Relaxed structures: La2Ni2Au

Biaxial strain was applied to La2Ni2Au in the (001) plane. Positive strain is tensile. Indices refer to the conventional cell of the ordered crystal (Cmmm). The atoms and the rest of the lattice relaxed, so that the only stress is the imposed one.

La2Ni2Au (Cmmm), relaxed in GAM (VASP):
{"group": "Cmmm", "cell": {"a": 4.173, "b": 14.522, "c": 3.791}, "sites": [["Au", "2c", 0, 0.5, 0.5], ["La", "4i", 0, 0.132, 0], ["Ni", "4j", 0, 0.3011, 0.5]]}

La2Ni2Au (Cmmm), -0.8% biaxial strain in the (001) plane, relaxed in r2SCAN (VASP):
{"group": "Cmmm", "cell": {"a": 3.937, "b": 13.836, "c": 3.899}, "sites": [["Au", "2c", 0, 0.5, 0.5], ["La", "4i", 0, 0.1303, 0], ["Ni", "4j", 0, 0.3019, 0.5]]}

La2Ni2Au (Cmmm), -0.8% biaxial strain in the (001) plane, relaxed in PBEsol (VASP):
{"group": "Cmmm", "cell": {"a": 3.889, "b": 13.64, "c": 3.853}, "sites": [["Au", "2c", 0, 0.5, 0.5], ["La", "4i", 0, 0.1302, 0], ["Ni", "4j", 0, 0.3036, 0.5]]}

La2Ni2Au (Cmmm), -0.8% biaxial strain in the (001) plane, relaxed in GAM (VASP):
{"group": "Cmmm", "cell": {"a": 4.139, "b": 14.404, "c": 3.827}, "sites": [["Au", "2c", 0, 0.5, 0.5], ["La", "4i", 0, 0.1319, 0], ["Ni", "4j", 0, 0.3014, 0.5]]}

La2Ni2Au (Cmmm), -1.6% biaxial strain in the (001) plane, relaxed in r2SCAN (VASP):
{"group": "Cmmm", "cell": {"a": 3.905, "b": 13.725, "c": 3.933}, "sites": [["Au", "2c", 0, 0.5, 0.5], ["La", "4i", 0, 0.1301, 0], ["Ni", "4j", 0, 0.3021, 0.5]]}

La2Ni2Au (Cmmm), -1.6% biaxial strain in the (001) plane, relaxed in PBEsol (VASP):
{"group": "Cmmm", "cell": {"a": 3.858, "b": 13.53, "c": 3.888}, "sites": [["Au", "2c", 0, 0.5, 0.5], ["La", "4i", 0, 0.1301, 0], ["Ni", "4j", 0, 0.3037, 0.5]]}

La2Ni2Au (Cmmm), -2.4% biaxial strain in the (001) plane, relaxed in r2SCAN (VASP):
{"group": "Cmmm", "cell": {"a": 3.874, "b": 13.613, "c": 3.967}, "sites": [["Au", "2c", 0, 0.5, 0.5], ["La", "4i", 0, 0.1299, 0], ["Ni", "4j", 0, 0.3023, 0.5]]}

La2Ni2Au (Cmmm), -2.4% biaxial strain in the (001) plane, relaxed in PBEsol (VASP):
{"group": "Cmmm", "cell": {"a": 3.826, "b": 13.42, "c": 3.923}, "sites": [["Au", "2c", 0, 0.5, 0.5], ["La", "4i", 0, 0.1299, 0], ["Ni", "4j", 0, 0.3038, 0.5]]}

La2Ni2Au (Cmmm), -2.4% biaxial strain in the (001) plane, relaxed in GAM (VASP):
{"group": "Cmmm", "cell": {"a": 4.072, "b": 14.172, "c": 3.914}, "sites": [["Au", "2c", 0, 0.5, 0.5], ["La", "4i", 0, 0.1318, 0], ["Ni", "4j", 0, 0.3021, 0.5]]}

La2Ni2Au (Cmmm), -2.4% biaxial strain in the (001) plane, other dimensions held, relaxed in r2SCAN (VASP):
{"group": "Cmmm", "cell": {"a": 3.874, "b": 13.613, "c": 3.864}, "sites": [["Au", "2c", 0, 0.5, 0.5], ["La", "4i", 0, 0.1299, 0], ["Ni", "4j", 0, 0.303, 0.5]]}

La2Ni2Au (Cmmm), -2.4% biaxial strain in the (001) plane, other dimensions held, relaxed in PBEsol (VASP):
{"group": "Cmmm", "cell": {"a": 3.826, "b": 13.42, "c": 3.816}, "sites": [["Au", "2c", 0, 0.5, 0.5], ["La", "4i", 0, 0.1297, 0], ["Ni", "4j", 0, 0.3043, 0.5]]}

La2Ni2Au (Cmmm), -2.4% biaxial strain in the (001) plane, other dimensions held, relaxed in GAM (VASP):
{"group": "Cmmm", "cell": {"a": 4.072, "b": 14.172, "c": 3.792}, "sites": [["Au", "2c", 0, 0.5, 0.5], ["La", "4i", 0, 0.1309, 0], ["Ni", "4j", 0, 0.302, 0.5]]}
